YGaAl2O6 (R32)

YGaAl2O6 was built from YAlO3 (Pm-3m; itself made from LaAlO3 by substitution) by relaxing it anew from a structure of space group R-3c, then replacing 50% of the Y by La in an ordered pattern, then replacing La by Ga.

How was it computed?
PBEsol: plane-wave DFT (VASP), gave the structure
HSE06@PBE: hybrid DFT (GPAW), at the PBEsol geometry
MACE-MPA-0: machine-learned potential, relaxed for itself

Computing times, on virtual CPUs of a shared server
Method | k-points | One run
PBEsol (VASP) | 6×6×6 | not given
rSCAN (GPAW) | 6×6×6 | 7 min on 2 CPUs
HSE06@PBE (GPAW) | 4×4×4 | 5.5 min on 2 CPUs
MACE-MPA-0 | n/a | under 1 s on 1 CPU
One run is the wall time to compute the 10-atom cell from scratch, at fixed geometry with those k-points, plus any analysis of its bands, orbitals and charges, which differs between methods.

A machine-learned potential finds that this structure, once disturbed, distorts and gains at least 30 meV per atom.

Where are the atoms?
The crystal is trigonal (R32). Its primitive cell in extended XYZ format, in Å:
10
Lattice="2.5567 1.4761 4.2811 -2.5567 1.4761 4.2811 0 -2.9522 4.2811" pbc="T T T"
O 1.49 0.371 5.351
O -0.424 -1.476 5.351
O 0.953 -1.302 7.492
O -1.066 1.105 5.351
O 0.651 1.476 7.492
O -1.604 -0.174 7.492
Al 0 0 0.046
Al 0 0 6.375
Ga 0 0 3.211
Y 0 0 9.632

Y has 3 O at 2.13 Å; Al has 6 O at 1.85 to 1.96 Å; Ga has 3 O at 1.91 Å.

What does the calculation predict?
Band gap (eV): PBEsol gives 2.67, HSE06@PBE gives 4.39
Formation energy (eV/atom): PBEsol gives −2.883, MACE-MPA-0 gives −2.888
Volume per atom (Å³): PBEsol gives 9.69, MACE-MPA-0 gives 10.05
Harmonic-mean electron mass (m_e): PBEsol gives 0.359
Mean electronic permittivity: PBEsol gives 4.31
Highest TO phonon at Γ (cm⁻¹): PBEsol gives 772, MACE-MPA-0 gives 746

In PBEsol the gap is direct; the valence edge is mainly O p.

What is known of its stability?
At 0 K, PBEsol finds it unstable, with imaginary vibration at the zone centre (down to 171i cm⁻¹).